Relaxed structures: Cs6RbKAu4P4

In Cs6RbKAu4P4, every Au atom was replaced by Cu, Ag or Hg. Each began in the structure of Cs6RbKAu4P4, and the atoms and the lattice relaxed within its symmetry.

Cs6RbKAu4P4 (Cm), relaxed in PBEsol:
{"group": "Cm", "cell": {"a": 12.809, "b": 12.859, "c": 7.577, "beta": 124.04}, "sites": [["Au", "4b", 0.4207, 0.3764, 0.8143], ["Au", "4b", 0.4223, 0.1277, 0.8121], ["Cs", "2a", 0.104, 0.5, 0.6434], ["Cs", "2a", 0.1061, 0, 0.6451], ["Cs", "4b", 0.0861, 0.2509, 0.3294], ["Cs", "4b", 0.2426, 0.2527, 0.9929], ["K", "2a", 0.2694, 0.5, 0.3221], ["P", "2a", 0.4362, 0.5, 0.0637], ["P", "2a", 0.4461, 0, 0.0602], ["P", "4b", 0.415, 0.2535, 0.5731], ["Rb", "2a", 0.2633, 0, 0.3092]]}

Cs6RbKHg4P4 (Cm), held on the lattice of Cs6RbKAu4P4, relaxed in PBEsol:
{"group": "Cm", "cell": {"a": 12.811, "b": 12.86, "c": 7.577, "beta": 124.06}, "sites": [["Cs", "2a", 0.0955, 0.5, 0.6253], ["Cs", "2a", 0.1132, 0, 0.6191], ["Cs", "4b", 0.0788, 0.2511, 0.3359], ["Cs", "4b", 0.2393, 0.2631, 0.9856], ["Hg", "4b", 0.4189, 0.1275, 0.8057], ["Hg", "4b", 0.4748, 0.3885, 0.8733], ["K", "2a", 0.2804, 0.5, 0.3637], ["P", "2a", 0.388, 0.5, 0.086], ["P", "2a", 0.4573, 0, 0.0742], ["P", "4b", 0.3931, 0.2336, 0.529], ["Rb", "2a", 0.2543, 0, 0.2601]]}
